Monoclinic FeC2N2O2 from first principles

FeC2N2O2 was built from FeC2N2S2 (C2/m) by replacing S by O.

We optimised the atoms and lattice with plane-wave rev-vdW-DF2 in VASP, keeping the symmetry. We then ran r2SCAN+rVV10 (VASP) on the result.

Computing times, on virtual CPUs of a shared server
Method | k-points | One run
rev-vdW-DF2 (VASP) | 10×10×6 | 3.1 min on 16 CPUs
r2SCAN+rVV10 (VASP) | 10×10×6 | 9.1 min on 8 CPUs
One run is the wall time to compute the 7-atom cell from scratch, at fixed geometry with those k-points, plus any analysis of its bands, orbitals and charges, which differs between methods.

The cell's proportions changed by 22% as it relaxed. The formation energy's elemental references include diamond-cubic C. The spins were started parallel, and another order may lie lower.

The crystal is monoclinic (C2/m). Its primitive cell in POSCAR format:
FeC2N2O2
1.0
5.0134 -1.6196 -0.2778
5.0134 1.6196 -0.2778
-1.8519 0 5.3328
C N O Fe
2 2 2 1
Direct
0.7745 0.7745 0.2364
0.2255 0.2255 0.7636
0.8872 0.8872 0.2146
0.1128 0.1128 0.7854
0.6554 0.6554 0.253
0.3446 0.3446 0.747
0 0 0

Fe has 2 N at 1.95 and 4 O at 2.33 Å.

Property | rev-vdW-DF2 | r2SCAN+rVV10
Band gap (eV) | 0.00 | 0.61
Formation energy (eV/atom) | −0.372 | n/a
Spin moment per atom (μB) | 0.57 | 0.57
Volume per atom (Å³) | 12.13 | n/a
Harmonic-mean electron mass (m_e) | n/a | 2.456

It has no band gap in rev-vdW-DF2.